Crystal record: TaW2N3 (P31m)

The starting structure is that of WN (P6_3mc), with 1/3 of the W replaced by Ta in one ordered arrangement.

Method
The geometry is from r2SCAN (our DFT code, 500 eV cutoff) under symmetry constraints. Values from the hybrid HSE06 (our DFT code), PBEsol (our DFT code) and the machine-learned potential PET-OMAD-S follow a separate relaxation.

Computing times, on virtual CPUs of a shared Intel Xeon server
Method | k-points | One run
r2SCAN (our DFT code) | 7×7×5 | 93 s on 1 CPU
r2SCAN (VASP) | 7×7×5 | not given
PBEsol (our DFT code) | 7×7×5 | 78 s on 1 CPU
r2SCAN+SOC (our DFT code) | 7×7×5 | 4.1 min on 1 CPU
HSE06 (our DFT code) | 7×7×5 | 2.6 min on 6 CPUs
PET-OMAD-S | n/a | under 1 s on 1 CPU
One run is the wall time to compute the 12-atom cell from scratch, at fixed geometry with those k-points, plus any analysis of its bands, orbitals and charges, which differs between methods.

HSE06 tends to make a metal's bands too wide and its moments too large, so a GGA is often nearer to measurement. The density of states is a broadened average over interpolated bands, and can be 20% or more from the value at the Fermi level itself.

Properties
Formation energy (eV/atom): r2SCAN gives −0.346, HSE06 gives −0.199, PBEsol gives −0.394, PET-OMAD-S gives −0.432
Volume per atom (Å³): r2SCAN gives 12.15, HSE06 gives 12.02, PBEsol gives 11.98, PET-OMAD-S gives 11.96
Bulk modulus (GPa): PET-OMAD-S gives 275
Density of states within 0.4 eV of E_F (states/eV per atom): r2SCAN gives 0.51, HSE06 gives 0.37, PBEsol gives 0.59
Highest phonon at Γ (cm⁻¹): PBEsol gives 712, PET-OMAD-S gives 726

It has no band gap in r2SCAN. It has none in HSE06 either. VdW-DF2 in the program VASP disagrees on the volume per atom, giving 13.13 Å³.

Stability
At 0 K, PBEsol finds it unstable, with imaginary vibration at the zone centre (down to 85i cm⁻¹).

Structure
data_TaW2N3
_symmetry_space_group_name_H-M 'P31m'
_symmetry_Int_Tables_number 157
_cell_length_a 5.232
_cell_length_b 5.232
_cell_length_c 6.148
_cell_angle_alpha 90
_cell_angle_beta 90
_cell_angle_gamma 120
loop_
_atom_site_label
_atom_site_fract_x
_atom_site_fract_y
_atom_site_fract_z
N1 0 0.6926 0.027
N2 0.3333 0.6667 0.545
N3 0 0 0.496
Ta1 0.3333 0.6667 0.8689
W1 0 0.6488 0.3447
W2 0 0 0.811